Relaxed structures: LiBaGaF6

One point defect at a time was put into LiBaGaF6: F vacancy; H interstitial. The perfect cell has 27 atoms. Its lattice was held, and the atoms relaxed.

A neutral F vacancy in LiBaGaF6 (P312), 27-atom cell, spin-polarized, relaxed in PBE (VASP):
26
Lattice="-5.5909 5.3252 0 -5.5909 -2.6626 -4.6118 -5.5909 -2.6626 4.6118" pbc="T T T"
Ba -5.662 -2.616 -4.451
Li -8.498 -0.062 -3.106
F -9.659 -1.77 -2.852
F -7.275 1.779 -2.888
F -12.831 1.524 -2.796
F -3.907 -1.656 -2.732
F -7.339 -1.177 -1.881
F -9.479 1.117 -1.77
Ga -8.322 2.659 -1.561
Ga -8.48 -2.739 -1.509
F -7.2 1.905 -0.17
F -12.942 -3.304 -0.071
Ba -5.61 -0.197 -0.119
F -3.939 3.402 -0.093
F -7.136 -3.089 0.006
F -9.544 -1.978 0.018
Ba -11.176 0.09 -0.034
F -9.382 3.228 -0.036
Li -8.138 2.505 1.404
Li -8.363 -2.574 1.547
F -7.281 -0.868 1.833
F -9.48 1.015 1.796
F -9.525 -1.523 2.929
F -12.826 1.586 2.967
F -7.307 1.609 2.959
Ga -8.427 0.044 3.097

A neutral H interstitial in LiBaGaF6 (P312), 27-atom cell, spin-polarized, relaxed in PBE (VASP):
{"group": "R32", "cell": {"a": 9.224, "c": 16.773}, "sites": [["Ba", "9e", 0, 0.6651, 0.5], ["F", "18f", 0.0789, 0.2158, 0.0663], ["F", "18f", 0.0793, 0.2156, 0.7329], ["F", "18f", 0.082, 0.2176, 0.3984], ["Ga", "9d", 0, 0.3334, 0], ["H", "3b", 0, 0, 0.5], ["Li", "3a", 0, 0, 0], ["Li", "6c", 0, 0, 0.3325]]}
